Relaxed structures: Mg3HgS3Te

In Mg3HgS3Te, every Mg atom was replaced by Mn or Pb. Each began in the structure of Mg3HgS3Te, and the atoms and the lattice relaxed within its symmetry.

Mg3HgS3Te (Pmm2), relaxed in rSCAN (VASP):
{"group": "Pmm2", "cell": {"a": 4.216, "b": 4.224, "c": 11.5}, "sites": [["Hg", "1d", 0.5, 0.5, 0.7757], ["Mg", "1a", 0, 0, 0.0156], ["Mg", "1a", 0, 0, 0.4647], ["Mg", "1d", 0.5, 0.5, 0.2383], ["S", "1b", 0, 0.5, 0.3522], ["S", "1b", 0, 0.5, 0.9073], ["S", "1c", 0.5, 0, 0.1287], ["Te", "1c", 0.5, 0, 0.6176]]}

Mg3HgS3Te (Pmm2), relaxed in HSE06 (our DFT code):
{"group": "Pmm2", "cell": {"a": 4.215, "b": 4.227, "c": 11.539}, "sites": [["Hg", "1d", 0.5, 0.5, 0.7752], ["Mg", "1a", 0, 0, 0.0146], ["Mg", "1a", 0, 0, 0.4662], ["Mg", "1d", 0.5, 0.5, 0.2387], ["S", "1b", 0, 0.5, 0.3532], ["S", "1b", 0, 0.5, 0.905], ["S", "1c", 0.5, 0, 0.1283], ["Te", "1c", 0.5, 0, 0.6188]]}

Mn3HgS3Te (Pmm2), spin-polarized, not the ground state, relaxed in PBEsol (our DFT code):
{"group": "Pmm2", "cell": {"a": 4.076, "b": 4.114, "c": 11.319}, "sites": [["Hg", "1d", 0.5, 0.5, 0.7754], ["Mn", "1a", 0, 0, 0.0183], ["Mn", "1a", 0, 0, 0.459], ["Mn", "1d", 0.5, 0.5, 0.2409], ["S", "1b", 0, 0.5, 0.354], ["S", "1b", 0, 0.5, 0.9113], ["S", "1c", 0.5, 0, 0.1314], ["Te", "1c", 0.5, 0, 0.6096]]}

Mn3HgS3Te (Pmm2), spin-polarized, not the ground state, relaxed in HSE06 (our DFT code):
{"group": "Pmm2", "cell": {"a": 4.203, "b": 4.228, "c": 11.563}, "sites": [["Hg", "1d", 0.5, 0.5, 0.7742], ["Mn", "1a", 0, 0, 0.0138], ["Mn", "1a", 0, 0, 0.4665], ["Mn", "1d", 0.5, 0.5, 0.2395], ["S", "1b", 0, 0.5, 0.355], ["S", "1b", 0, 0.5, 0.9048], ["S", "1c", 0.5, 0, 0.1286], ["Te", "1c", 0.5, 0, 0.6177]]}

Pb3HgS3Te (Pmm2), unstable to distortion according to a learned potential, relaxed in PBEsol (our DFT code):
{"group": "Pmm2", "cell": {"a": 4.272, "b": 5.798, "c": 8.754}, "sites": [["Hg", "1d", 0.5, 0.5, 0.7561], ["Pb", "1a", 0, 0, 0.4104], ["Pb", "1a", 0, 0, 0.9488], ["Pb", "1d", 0.5, 0.5, 0.2059], ["S", "1b", 0, 0.5, 0.4134], ["S", "1b", 0, 0.5, 0.9292], ["S", "1c", 0.5, 0, 0.1671], ["Te", "1c", 0.5, 0, 0.6691]]}

Pb3HgS3Te (Pmm2), unstable to distortion according to a learned potential, relaxed in rSCAN (VASP):
{"group": "Pmm2", "cell": {"a": 4.334, "b": 5.863, "c": 8.975}, "sites": [["Hg", "1d", 0.5, 0.5, 0.7621], ["Pb", "1a", 0, 0, 0.4162], ["Pb", "1a", 0, 0, 0.9541], ["Pb", "1d", 0.5, 0.5, 0.2067], ["S", "1b", 0, 0.5, 0.4048], ["S", "1b", 0, 0.5, 0.9244], ["S", "1c", 0.5, 0, 0.1638], ["Te", "1c", 0.5, 0, 0.6679]]}

Pb3HgS3Te (Pmm2), unstable to distortion according to a learned potential, relaxed in HSE06 (our DFT code):
{"group": "Pmm2", "cell": {"a": 4.313, "b": 5.856, "c": 9.098}, "sites": [["Hg", "1d", 0.5, 0.5, 0.7685], ["Pb", "1a", 0, 0, 0.4204], ["Pb", "1a", 0, 0, 0.9567], ["Pb", "1d", 0.5, 0.5, 0.2065], ["S", "1b", 0, 0.5, 0.3987], ["S", "1b", 0, 0.5, 0.92], ["S", "1c", 0.5, 0, 0.1616], ["Te", "1c", 0.5, 0, 0.6676]]}

Mn3HgS3Te (Pmm2), held on the lattice of Mg3HgS3Te, spin-polarized, relaxed in r2SCAN (our DFT code):
{"group": "Pmm2", "cell": {"a": 4.221, "b": 4.23, "c": 11.521}, "sites": [["Hg", "1d", 0.5, 0.5, 0.7748], ["Mn", "1a", 0, 0, 0.0155], ["Mn", "1a", 0, 0, 0.4645], ["Mn", "1d", 0.5, 0.5, 0.2395], ["S", "1b", 0, 0.5, 0.354], ["S", "1b", 0, 0.5, 0.9077], ["S", "1c", 0.5, 0, 0.1291], ["Te", "1c", 0.5, 0, 0.6149]]}

Mn3HgS3Te (Pmm2), held on the lattice of Mg3HgS3Te, spin-polarized, relaxed in PBEsol (our DFT code):
{"group": "Pmm2", "cell": {"a": 4.209, "b": 4.234, "c": 11.388}, "sites": [["Hg", "1d", 0.5, 0.5, 0.7752], ["Mn", "1a", 0, 0, 0.0168], ["Mn", "1a", 0, 0, 0.4615], ["Mn", "1d", 0.5, 0.5, 0.2399], ["S", "1b", 0, 0.5, 0.3539], ["S", "1b", 0, 0.5, 0.9103], ["S", "1c", 0.5, 0, 0.1302], ["Te", "1c", 0.5, 0, 0.6123]]}

Mn3HgS3Te (Pmm2), held on the lattice of Mg3HgS3Te, spin-polarized, relaxed in HSE06 (our DFT code):
{"group": "Pmm2", "cell": {"a": 4.216, "b": 4.227, "c": 11.535}, "sites": [["Hg", "1d", 0.5, 0.5, 0.7744], ["Mn", "1a", 0, 0, 0.014], ["Mn", "1a", 0, 0, 0.4665], ["Mn", "1d", 0.5, 0.5, 0.2396], ["S", "1b", 0, 0.5, 0.3548], ["S", "1b", 0, 0.5, 0.9047], ["S", "1c", 0.5, 0, 0.1285], ["Te", "1c", 0.5, 0, 0.6175]]}
